Relaxed structures: CrVO4

In CrVO4, every Cr atom was replaced by Ti, Mn, Fe or Co. Each began in the structure of CrVO4, and the atoms and the lattice relaxed within its symmetry.

TiVO4 (Cmmm), held on the lattice of CrVO4, spin-polarized, relaxed in PBEsol (VASP):
{"group": "Cmmm", "cell": {"a": 6.291, "b": 6.354, "c": 2.847}, "sites": [["O", "4g", 0.2015, 0, 0], ["O", "4j", 0, 0.3045, 0.5], ["Ti", "2d", 0, 0, 0.5], ["V", "2b", 0, 0.5, 0]]}
